Computed properties of Ga2B2AsP3 (Pm)

Ga2B2AsP3 was modelled from AlBP2 (Pmn21; itself made from BP by substitution) by replacing 25% of the P by As in an ordered pattern, then replacing Al by Ga.

How was it computed?
Structure relaxed by r2SCAN in our DFT code. Relaxed separately: the hybrid HSE06 (VASP) and PBEsol (our DFT code).

Computing times, on virtual CPUs of a shared Intel Xeon server
Method | k-points | One run
r2SCAN (our DFT code) | 8×4×5 | 1.9 min on 1 CPU
PBEsol (our DFT code) | 8×4×5 | 44 s on 1 CPU
r2SCAN-L (VASP) | 8×4×5 | not given
r2SCAN+SOC (our DFT code) | 8×4×5 | 3.9 min on 1 CPU
HSE06 (VASP) | 5×3×3 | not given
One run is the wall time to compute the 8-atom cell from scratch, at fixed geometry with those k-points, plus any analysis of its bands, orbitals and charges, which differs between methods. Semilocal runs correct the energies, forces and stresses of HSE06 (VASP) for a coarse k-mesh, and a single run's time leaves them out.

The formation energy's elemental references include orthorhombic P. The HSE06 k-mesh is coarse, which can put its gap about 0.05 eV off.

Where are the atoms?
data_Ga2B2AsP3
_symmetry_space_group_name_H-M 'Pm'
_symmetry_Int_Tables_number 6
_cell_length_a 5.848
_cell_length_b 3.532
_cell_length_c 6.267
_cell_angle_alpha 90
_cell_angle_beta 90.17
_cell_angle_gamma 90
loop_
_atom_site_label
_atom_site_fract_x
_atom_site_fract_y
_atom_site_fract_z
B1 0.4831 0.5 0.0701
B2 0.0018 0 0.923
Ga1 0.5057 0 0.5857
Ga2 0.0075 0.5 0.4216
As1 0.855 0.5 0.0628
P1 0.3521 0 0.9357
P2 0.8976 0 0.6272
P3 0.3971 0.5 0.374

What is known of its stability?
At 0 K, r2SCAN finds no imaginary vibration at the zone centre.

What does the calculation predict?
Property | Method and value
Band gap (eV) | r2SCAN gives 0.68, HSE06 gives 1.07, PBEsol gives 0.27
Formation energy (eV/atom) | r2SCAN gives −0.249, HSE06 gives −0.237, PBEsol gives −0.178
Volume per atom (Å³) | r2SCAN gives 16.18, HSE06 gives 16.10, PBEsol gives 15.97
Bulk modulus (GPa) | PBEsol gives 110

In r2SCAN the gap is indirect; the valence edge is mainly P p.